Relaxed structures: Cu2SnBi

In Cu2SnBi, every Cu atom was replaced by Ni, Ag or Au. Each began in the structure of Cu2SnBi, and the atoms and the lattice relaxed within its symmetry.

Ni2SnBi (P3m1), relaxed in PBEsol (VASP):
{"group": "P3m1", "cell": {"a": 4.005, "c": 20.435}, "sites": [["Bi", "1b", "1/3", "2/3", 0.8114], ["Bi", "1c", "2/3", "1/3", 0.1912], ["Bi", "1c", "2/3", "1/3", 0.6805], ["Bi", "1c", "2/3", "1/3", 0.942], ["Ni", "1a", 0, 0, 0.0056], ["Ni", "1a", 0, 0, 0.1271], ["Ni", "1a", 0, 0, 0.2544], ["Ni", "1a", 0, 0, 0.3755], ["Ni", "1a", 0, 0, 0.4967], ["Ni", "1a", 0, 0, 0.6178], ["Ni", "1a", 0, 0, 0.7459], ["Ni", "1a", 0, 0, 0.877], ["Sn", "1b", "1/3", "2/3", 0.0665], ["Sn", "1b", "1/3", "2/3", 0.317], ["Sn", "1b", "1/3", "2/3", 0.5551], ["Sn", "1c", "2/3", "1/3", 0.4363]]}

Ag2SnBi (P3m1), unstable to distortion according to a learned potential, relaxed in PBEsol (VASP):
{"group": "P3m1", "cell": {"a": 4.441, "c": 22.214}, "sites": [["Ag", "1a", 0, 0, 0.0031], ["Ag", "1a", 0, 0, 0.1257], ["Ag", "1a", 0, 0, 0.2533], ["Ag", "1a", 0, 0, 0.3759], ["Ag", "1a", 0, 0, 0.498], ["Ag", "1a", 0, 0, 0.6204], ["Ag", "1a", 0, 0, 0.7479], ["Ag", "1a", 0, 0, 0.8755], ["Bi", "1b", "1/3", "2/3", 0.8118], ["Bi", "1c", "2/3", "1/3", 0.19], ["Bi", "1c", "2/3", "1/3", 0.684], ["Bi", "1c", "2/3", "1/3", 0.9391], ["Sn", "1b", "1/3", "2/3", 0.0639], ["Sn", "1b", "1/3", "2/3", 0.316], ["Sn", "1b", "1/3", "2/3", 0.5585], ["Sn", "1c", "2/3", "1/3", 0.4369]]}

Au2SnBi (P3m1), relaxed in PBEsol (VASP):
{"group": "P3m1", "cell": {"a": 4.452, "c": 22.251}, "sites": [["Au", "1a", 0, 0, 0.0031], ["Au", "1a", 0, 0, 0.1254], ["Au", "1a", 0, 0, 0.2532], ["Au", "1a", 0, 0, 0.3759], ["Au", "1a", 0, 0, 0.4981], ["Au", "1a", 0, 0, 0.6205], ["Au", "1a", 0, 0, 0.7482], ["Au", "1a", 0, 0, 0.8755], ["Bi", "1b", "1/3", "2/3", 0.8121], ["Bi", "1c", "2/3", "1/3", 0.1898], ["Bi", "1c", "2/3", "1/3", 0.6845], ["Bi", "1c", "2/3", "1/3", 0.9389], ["Sn", "1b", "1/3", "2/3", 0.0637], ["Sn", "1b", "1/3", "2/3", 0.3146], ["Sn", "1b", "1/3", "2/3", 0.5596], ["Sn", "1c", "2/3", "1/3", 0.4368]]}

Au2SnBi (P3m1), held on the lattice of Cu2SnBi, relaxed in r2SCAN (VASP):
{"group": "P3m1", "cell": {"a": 4.25, "c": 20.483}, "sites": [["Au", "1a", 0, 0, 0.0023], ["Au", "1a", 0, 0, 0.1257], ["Au", "1a", 0, 0, 0.2524], ["Au", "1a", 0, 0, 0.3755], ["Au", "1a", 0, 0, 0.4984], ["Au", "1a", 0, 0, 0.6216], ["Au", "1a", 0, 0, 0.7485], ["Au", "1a", 0, 0, 0.8755], ["Bi", "1b", "1/3", "2/3", 0.8118], ["Bi", "1c", "2/3", "1/3", 0.1892], ["Bi", "1c", "2/3", "1/3", 0.6846], ["Bi", "1c", "2/3", "1/3", 0.9394], ["Sn", "1b", "1/3", "2/3", 0.064], ["Sn", "1b", "1/3", "2/3", 0.3153], ["Sn", "1b", "1/3", "2/3", 0.559], ["Sn", "1c", "2/3", "1/3", 0.4368]]}

Au2SnBi (P3m1), held on the lattice of Cu2SnBi, relaxed in PBEsol (VASP):
{"group": "P3m1", "cell": {"a": 4.228, "c": 20.272}, "sites": [["Au", "1a", 0, 0, 0.0021], ["Au", "1a", 0, 0, 0.1256], ["Au", "1a", 0, 0, 0.2522], ["Au", "1a", 0, 0, 0.3755], ["Au", "1a", 0, 0, 0.4985], ["Au", "1a", 0, 0, 0.6218], ["Au", "1a", 0, 0, 0.7486], ["Au", "1a", 0, 0, 0.8754], ["Bi", "1b", "1/3", "2/3", 0.8119], ["Bi", "1c", "2/3", "1/3", 0.189], ["Bi", "1c", "2/3", "1/3", 0.6848], ["Bi", "1c", "2/3", "1/3", 0.9393], ["Sn", "1b", "1/3", "2/3", 0.0639], ["Sn", "1b", "1/3", "2/3", 0.315], ["Sn", "1b", "1/3", "2/3", 0.5594], ["Sn", "1c", "2/3", "1/3", 0.4368]]}
